Crystal record: YCoO3 (R-3c)

This crystal was derived from LaCoO3 (R-3c) by replacing La by Y.

GPAW relaxed the cell in PBEsol, with GPAW's PBE PAW data sets, plane waves to 800 eV, Gaussian smearing of 0.1 eV. That geometry also served for TPSS (Quantum ESPRESSO). A copy was also relaxed with the machine-learned potential PET-OMat-S and AM05 (Quantum ESPRESSO).

Computing times, on virtual CPUs of a shared server
Method | k-points | One run
PBEsol (GPAW) | 7×7×7 | not given
AM05 (Quantum ESPRESSO) | 7×7×7 | 1.9 min on 8 CPUs
TPSS (Quantum ESPRESSO) | 7×7×7 | 6.6 min on 8 CPUs
PET-OMat-S | n/a | under 1 s on 1 CPU
One run is the wall time to compute the 10-atom cell from scratch, at fixed geometry with those k-points, plus any analysis of its bands, orbitals and charges, which differs between methods.

The properties listed below are for a state with no moment on Co.

The crystal is trigonal, R-3c (No. 167, hexagonal axes), with a = 5.337 Å, c = 12.138 Å. Its sites are O 18e (0, 0.5891, 1/4); Co 6b (0, 0, 0); Y 6a (0, 0, 1/4). Y has 3 O at 2.19 Å; Co has 6 O at 1.90 Å.

At 0 K, PET-OMat-S finds it unstable, with imaginary vibration at the zone centre (down to 32i cm⁻¹).

Property | Method and value
Band gap (eV) | PBEsol gives 0.27, TPSS gives 0.50, AM05 gives 0.14
Formation energy (eV/atom) | PBEsol gives −2.342
Volume per atom (Å³) | PBEsol gives 9.98, PET-OMat-S gives 10.39, AM05 gives 9.96

The PBEsol gap is so narrow that the bands may be crossed or inverted.

A sample of this composition has been made, with a cell that fits Pnma (Mehta et al., 1997).